Relaxed structures: CoPdSi2

Shear strain was applied to CoPdSi2 between [100] and [010]. The strain is the decrease of the right angle between them, in hundredths of a radian. Indices refer to the conventional cell of the ordered crystal (P21/m). Only the atoms relaxed in the strained cells.

CoPdSi2 (P21/m), +1.2% shear strain between [100] and [010], relaxed in PBE (VASP):
{"group": "P-1", "cell": {"a": 3.288, "b": 5.415, "c": 5.999, "alpha": 89.03, "beta": 89.99, "gamma": 89.31}, "sites": [["Co", "2i", 0.2503, 0.0053, 0.1951], ["Pd", "2i", 0.2486, 0.5028, 0.302], ["Si", "2i", 0.2483, 0.1578, 0.5743], ["Si", "2i", 0.2512, 0.713, 0.9283]]}

CoPdSi2 (P21/m), +2.4% shear strain between [100] and [010], relaxed in PBE (VASP):
{"group": "P-1", "cell": {"a": 3.288, "b": 5.416, "c": 5.999, "alpha": 89.03, "beta": 89.98, "gamma": 88.62}, "sites": [["Co", "2i", 0.2506, 0.0052, 0.1951], ["Pd", "2i", 0.2472, 0.5027, 0.302], ["Si", "2i", 0.2465, 0.1576, 0.5742], ["Si", "2i", 0.2525, 0.713, 0.9284]]}

CoPdSi2 (P21/m), +3.6% shear strain between [100] and [010], relaxed in PBE (VASP):
{"group": "P-1", "cell": {"a": 3.289, "b": 5.416, "c": 5.999, "alpha": 89.03, "beta": 89.97, "gamma": 87.94}, "sites": [["Co", "2i", 0.2509, 0.0051, 0.1952], ["Pd", "2i", 0.2459, 0.5024, 0.302], ["Si", "2i", 0.2447, 0.1574, 0.5741], ["Si", "2i", 0.2536, 0.7129, 0.9286]]}
